Relaxed structures: Al2B3N4As

In Al2B3N4As, every Al atom was replaced by Ga or In. Each began in the structure of Al2B3N4As, and the atoms and the lattice relaxed within its symmetry.

Al2B3N4As (Imm2), relaxed in r2SCAN+D3(BJ) (VASP):
{"group": "Imm2", "cell": {"a": 2.659, "b": 2.785, "c": 27.227}, "sites": [["Al", "2b", 0, 0.5, 0.794], ["Al", "2b", 0, 0.5, 0.9494], ["As", "2a", 0, 0, 0.5926], ["B", "2b", 0, 0.5, 0.2179], ["B", "2b", 0, 0.5, 0.3712], ["B", "2b", 0, 0.5, 0.6537], ["N", "2a", 0, 0, 0.1836], ["N", "2a", 0, 0, 0.3375], ["N", "2a", 0, 0, 0.7484], ["N", "2a", 0, 0, 0.9017]]}

Al2B3N4As (Imm2), relaxed in rev-vdW-DF2 (VASP):
{"group": "Imm2", "cell": {"a": 2.671, "b": 2.801, "c": 27.328}, "sites": [["Al", "2b", 0, 0.5, 0.794], ["Al", "2b", 0, 0.5, 0.9499], ["As", "2a", 0, 0, 0.5919], ["B", "2b", 0, 0.5, 0.2177], ["B", "2b", 0, 0.5, 0.3715], ["B", "2b", 0, 0.5, 0.6536], ["N", "2a", 0, 0, 0.1833], ["N", "2a", 0, 0, 0.3379], ["N", "2a", 0, 0, 0.7481], ["N", "2a", 0, 0, 0.902]]}

Ga2B3N4As (Imm2), unstable to distortion according to a learned potential, relaxed in r2SCAN+D3(BJ) (VASP):
{"group": "Imm2", "cell": {"a": 2.649, "b": 2.815, "c": 27.525}, "sites": [["As", "2b", 0, 0.5, 0.5919], ["B", "2a", 0, 0, 0.2163], ["B", "2a", 0, 0, 0.373], ["B", "2a", 0, 0, 0.6526], ["Ga", "2a", 0, 0, 0.7938], ["Ga", "2a", 0, 0, 0.9527], ["N", "2b", 0, 0.5, 0.1819], ["N", "2b", 0, 0.5, 0.3403], ["N", "2b", 0, 0.5, 0.7454], ["N", "2b", 0, 0.5, 0.9022]]}

Ga2B3N4As (Imm2), unstable to distortion according to a learned potential, relaxed in rev-vdW-DF2 (VASP):
{"group": "Imm2", "cell": {"a": 2.663, "b": 2.825, "c": 27.668}, "sites": [["As", "2b", 0, 0.5, 0.5916], ["B", "2a", 0, 0, 0.2162], ["B", "2a", 0, 0, 0.3729], ["B", "2a", 0, 0, 0.6528], ["Ga", "2a", 0, 0, 0.7937], ["Ga", "2a", 0, 0, 0.9533], ["N", "2b", 0, 0.5, 0.1819], ["N", "2b", 0, 0.5, 0.3404], ["N", "2b", 0, 0.5, 0.7452], ["N", "2b", 0, 0.5, 0.9021]]}

In2B3N4As (Imm2), relaxed in rev-vdW-DF2 (VASP):
{"group": "Imm2", "cell": {"a": 2.707, "b": 2.94, "c": 29.194}, "sites": [["As", "2b", 0, 0.5, 0.595], ["B", "2a", 0, 0, 0.2104], ["B", "2a", 0, 0, 0.3768], ["B", "2a", 0, 0, 0.6507], ["In", "2a", 0, 0, 0.7914], ["In", "2a", 0, 0, 0.9615], ["N", "2b", 0, 0.5, 0.1781], ["N", "2b", 0, 0.5, 0.3465], ["N", "2b", 0, 0.5, 0.7368], ["N", "2b", 0, 0.5, 0.9028]]}

Ga2B3N4As (Imm2), held on the lattice of Al2B3N4As, relaxed in r2SCAN+D3(BJ) (VASP):
{"group": "Imm2", "cell": {"a": 2.659, "b": 2.785, "c": 27.234}, "sites": [["As", "2b", 0, 0.5, 0.5899], ["B", "2a", 0, 0, 0.2156], ["B", "2a", 0, 0, 0.3739], ["B", "2a", 0, 0, 0.6514], ["Ga", "2a", 0, 0, 0.7941], ["Ga", "2a", 0, 0, 0.9548], ["N", "2b", 0, 0.5, 0.1809], ["N", "2b", 0, 0.5, 0.3409], ["N", "2b", 0, 0.5, 0.745], ["N", "2b", 0, 0.5, 0.9035]]}

Ga2B3N4As (Imm2), held on the lattice of Al2B3N4As, relaxed in rev-vdW-DF2 (VASP):
{"group": "Imm2", "cell": {"a": 2.672, "b": 2.801, "c": 27.319}, "sites": [["As", "2a", 0, 0, 0.5893], ["B", "2b", 0, 0.5, 0.2154], ["B", "2b", 0, 0.5, 0.374], ["B", "2b", 0, 0.5, 0.6514], ["Ga", "2b", 0, 0.5, 0.794], ["Ga", "2b", 0, 0.5, 0.9557], ["N", "2a", 0, 0, 0.1808], ["N", "2a", 0, 0, 0.3411], ["N", "2a", 0, 0, 0.7448], ["N", "2a", 0, 0, 0.9035]]}
